Relaxed structures: Mn2B

In Mn2B, one Mn atom in 16 was replaced by Mg or Ag. All runs used one cell of 24 atoms, in which the atoms and the lattice relaxed.

Mg substituting for Mn in Mn2B (I4/mcm), 1 in 16, spin-polarized, relaxed in r2SCAN (doubtful):
{"group": "Imm2", "cell": {"a": 7.331, "b": 8.493, "c": 7.176}, "sites": [["B", "8e", 0.2457, 0.364, 0.2538], ["B", "8e", 0.2498, 0.3741, 0.753], ["Mg", "2a", 0, 0, 0.6593], ["Mn", "2a", 0, 0, 0.3216], ["Mn", "2b", 0, 0.5, 0.3321], ["Mn", "2b", 0, 0.5, 0.6631], ["Mn", "4c", 0.1595, 0.5, 0.0004], ["Mn", "4c", 0.1661, 0, 0.9951], ["Mn", "4d", 0, 0.2482, 0.1623], ["Mn", "4d", 0, 0.2526, 0.8379], ["Mn", "8e", 0.16, 0.2504, 0.5013]]}

Mg substituting for Mn in Mn2B (I4/mcm), 1 in 16, spin-polarized, relaxed in PBEsol (doubtful):
{"group": "Imm2", "cell": {"a": 7.138, "b": 8.27, "c": 7.102}, "sites": [["B", "8e", 0.2426, 0.3641, 0.2511], ["B", "8e", 0.2492, 0.3748, 0.7533], ["Mg", "2a", 0, 0, 0.6551], ["Mn", "2a", 0, 0, 0.316], ["Mn", "2b", 0, 0.5, 0.3368], ["Mn", "2b", 0, 0.5, 0.6605], ["Mn", "4c", 0.1565, 0.5, 0.0029], ["Mn", "4c", 0.1661, 0, 0.9969], ["Mn", "4d", 0, 0.2466, 0.1592], ["Mn", "4d", 0, 0.253, 0.8434], ["Mn", "8e", 0.1618, 0.2527, 0.5024]]}

Ag substituting for Mn in Mn2B (I4/mcm), 1 in 16, spin-polarized, relaxed in r2SCAN (doubtful):
{"group": "Imm2", "cell": {"a": 7.447, "b": 8.535, "c": 7.324}, "sites": [["Ag", "2a", 0, 0, 0.6538], ["B", "8e", 0.2392, 0.3863, 0.2551], ["B", "8e", 0.2444, 0.3899, 0.7503], ["Mn", "2a", 0, 0, 0.3144], ["Mn", "2b", 0, 0.5, 0.351], ["Mn", "2b", 0, 0.5, 0.665], ["Mn", "4c", 0.1551, 0.5, 0.9961], ["Mn", "4c", 0.1592, 0, 0.9978], ["Mn", "4d", 0, 0.2514, 0.1653], ["Mn", "4d", 0, 0.2578, 0.8368], ["Mn", "8e", 0.1742, 0.2521, 0.5006]]}

Ag substituting for Mn in Mn2B (I4/mcm), 1 in 16, spin-polarized, relaxed in PBEsol (doubtful):
{"group": "Imm2", "cell": {"a": 7.153, "b": 8.313, "c": 7.144}, "sites": [["Ag", "2a", 0, 0, 0.6595], ["B", "8e", 0.2422, 0.3626, 0.2521], ["B", "8e", 0.249, 0.373, 0.7518], ["Mn", "2a", 0, 0, 0.3148], ["Mn", "2b", 0, 0.5, 0.3375], ["Mn", "2b", 0, 0.5, 0.6603], ["Mn", "4c", 0.1556, 0.5, 0.0004], ["Mn", "4c", 0.1661, 0, 0.0015], ["Mn", "4d", 0, 0.2481, 0.1583], ["Mn", "4d", 0, 0.2575, 0.8468], ["Mn", "8e", 0.1608, 0.2534, 0.4996]]}
